Relaxed structures: PtCoO2

In PtCoO2, every Pt atom was replaced by Ni or Pd. Each began in the structure of PtCoO2, and the atoms and the lattice relaxed within its symmetry.

NiCoO2 (R-3m), relaxed in PBE (VASP):
{"group": "R-3m", "cell": {"a": 2.829, "c": 16.86}, "sites": [["Co", "3b", 0, 0, 0.5], ["Ni", "3a", 0, 0, 0], ["O", "6c", 0, 0, 0.1081]]}

NiCoO2 (R-3m), relaxed in PBEsol (SIESTA):
{"group": "R-3m", "cell": {"a": 2.762, "c": 16.784}, "sites": [["Co", "3b", 0, 0, 0.5], ["Ni", "3a", 0, 0, 0], ["O", "6c", 0, 0, 0.1073]]}

PdCoO2 (R-3m), relaxed in PBE (VASP):
{"group": "R-3m", "cell": {"a": 2.861, "c": 17.833}, "sites": [["Co", "3b", 0, 0, 0.5], ["O", "6c", 0, 0, 0.1127], ["Pd", "3a", 0, 0, 0]]}

NiCoO2 (R-3m), held on the lattice of PtCoO2, spin-polarized, relaxed in PBE (VASP):
{"group": "R-3m", "cell": {"a": 2.854, "c": 17.899}, "sites": [["Co", "3b", 0, 0, 0.5], ["Ni", "3a", 0, 0, 0], ["O", "6c", 0, 0, 0.1086]]}
